Relaxed structures: ZrB2

Superlattices of ZrB2 and TaB2 were built with (0001) interfaces. Each has n planes of Zr and then n of Ta, and n was varied. Each stands free: its atoms and lattice relaxed, so the two kinds of layer share one in-plane lattice. The two pure crystals are given unstrained, in the same structure.

ZrB2 (P6/mmm), relaxed in GAM (VASP):
{"group": "P6/mmm", "cell": {"a": 3.155, "c": 3.387}, "sites": [["B", "2d", "1/3", "2/3", 0.5], ["Zr", "1a", 0, 0, 0]]}

ZrTaB4 (P6/mmm), 1 + 1 superlattice, relaxed in r2SCAN (our DFT code):
{"group": "P6/mmm", "cell": {"a": 3.125, "c": 6.845}, "sites": [["B", "4h", "1/3", "2/3", 0.24], ["Ta", "1a", 0, 0, 0], ["Zr", "1b", 0, 0, 0.5]]}

ZrTaB4 (P6/mmm), 1 + 1 superlattice, relaxed in PBEsol (our DFT code):
{"group": "P6/mmm", "cell": {"a": 3.118, "c": 6.774}, "sites": [["B", "4h", "1/3", "2/3", 0.2408], ["Ta", "1a", 0, 0, 0], ["Zr", "1b", 0, 0, 0.5]]}

ZrTaB4 (P6/mmm), 1 + 1 superlattice, relaxed in GAM (VASP):
{"group": "P6/mmm", "cell": {"a": 3.118, "c": 6.552}, "sites": [["B", "4h", "1/3", "2/3", 0.2419], ["Ta", "1a", 0, 0, 0], ["Zr", "1b", 0, 0, 0.5]]}

ZrTaB4 (P6/mmm), 1 + 1 superlattice, relaxed in LDA (ABINIT):
{"group": "P6/mmm", "cell": {"a": 3.094, "c": 6.737}, "sites": [["B", "4h", "1/3", "2/3", 0.2402], ["Ta", "1a", 0, 0, 0], ["Zr", "1b", 0, 0, 0.5]]}

ZrTaB4 (P6/mmm), 1 + 1 superlattice, relaxed in r2SCAN+rVV10 (VASP):
{"group": "P6/mmm", "cell": {"a": 3.125, "c": 6.837}, "sites": [["B", "4h", "1/3", "2/3", 0.2404], ["Ta", "1a", 0, 0, 0], ["Zr", "1b", 0, 0, 0.5]]}

ZrTaB4 (P6/mmm), 2 + 2 superlattice, relaxed in r2SCAN (our DFT code):
{"group": "P6/mmm", "cell": {"a": 3.132, "c": 13.652}, "sites": [["B", "2c", "1/3", "2/3", 0], ["B", "2d", "1/3", "2/3", 0.5], ["B", "4h", "1/3", "2/3", 0.2393], ["Ta", "2e", 0, 0, 0.1174], ["Zr", "2e", 0, 0, 0.3687]]}

ZrTaB4 (P6/mmm), 2 + 2 superlattice, relaxed in PBEsol (our DFT code):
{"group": "P6/mmm", "cell": {"a": 3.124, "c": 13.519}, "sites": [["B", "2c", "1/3", "2/3", 0], ["B", "2d", "1/3", "2/3", 0.5], ["B", "4h", "1/3", "2/3", 0.2402], ["Ta", "2e", 0, 0, 0.1183], ["Zr", "2e", 0, 0, 0.3692]]}

ZrTaB4 (P6/mmm), 2 + 2 superlattice, relaxed in GAM (VASP):
{"group": "P6/mmm", "cell": {"a": 3.124, "c": 13.086}, "sites": [["B", "2c", "1/3", "2/3", 0], ["B", "2d", "1/3", "2/3", 0.5], ["B", "4h", "1/3", "2/3", 0.241], ["Ta", "2e", 0, 0, 0.1192], ["Zr", "2e", 0, 0, 0.3694]]}

ZrTaB4 (P6/mmm), 2 + 2 superlattice, relaxed in r2SCAN+rVV10 (VASP):
{"group": "P6/mmm", "cell": {"a": 3.132, "c": 13.637}, "sites": [["B", "2c", "1/3", "2/3", 0], ["B", "2d", "1/3", "2/3", 0.5], ["B", "4h", "1/3", "2/3", 0.2396], ["Ta", "2e", 0, 0, 0.1175], ["Zr", "2e", 0, 0, 0.3688]]}

TaB2 (P6/mmm), relaxed in GAM (VASP):
{"group": "P6/mmm", "cell": {"a": 3.091, "c": 3.176}, "sites": [["B", "2d", "1/3", "2/3", 0.5], ["Ta", "1a", 0, 0, 0]]}
